Relaxed structures: VSnTe4

Shear strain was applied to VSnTe4 between [100] and [010]. The strain is the decrease of the right angle between them, in hundredths of a radian. Indices refer to the conventional cell of the ordered crystal (P2/m). Only the atoms relaxed in the strained cells.

VSnTe4 (P2/m), +0.75% shear strain between [100] and [010], spin-polarized, relaxed in rVV10:
{"group": "P-1", "cell": {"a": 3.871, "b": 6.232, "c": 7.531, "alpha": 84.69, "beta": 89.96, "gamma": 89.57}, "sites": [["Sn", "1f", 0.5, 0, 0.5], ["Te", "2i", 0.0029, 0.7242, 0.3025], ["Te", "2i", 0.4971, 0.2554, 0.1359], ["V", "1a", 0, 0, 0]]}

VSnTe4 (P2/m), +1.5% shear strain between [100] and [010], spin-polarized, relaxed in rVV10:
{"group": "P-1", "cell": {"a": 3.871, "b": 6.232, "c": 7.531, "alpha": 84.69, "beta": 89.92, "gamma": 89.14}, "sites": [["Sn", "1f", 0.5, 0, 0.5], ["Te", "2i", 0.0058, 0.7242, 0.3025], ["Te", "2i", 0.4943, 0.2554, 0.1359], ["V", "1a", 0, 0, 0]]}

VSnTe4 (P2/m), +2.25% shear strain between [100] and [010], spin-polarized, relaxed in rVV10:
{"group": "P-1", "cell": {"a": 3.872, "b": 6.233, "c": 7.531, "alpha": 84.69, "beta": 89.88, "gamma": 88.71}, "sites": [["Sn", "1f", 0.5, 0, 0.5], ["Te", "2i", 0.0087, 0.7242, 0.3025], ["Te", "2i", 0.4914, 0.2554, 0.1358], ["V", "1a", 0, 0, 0]]}
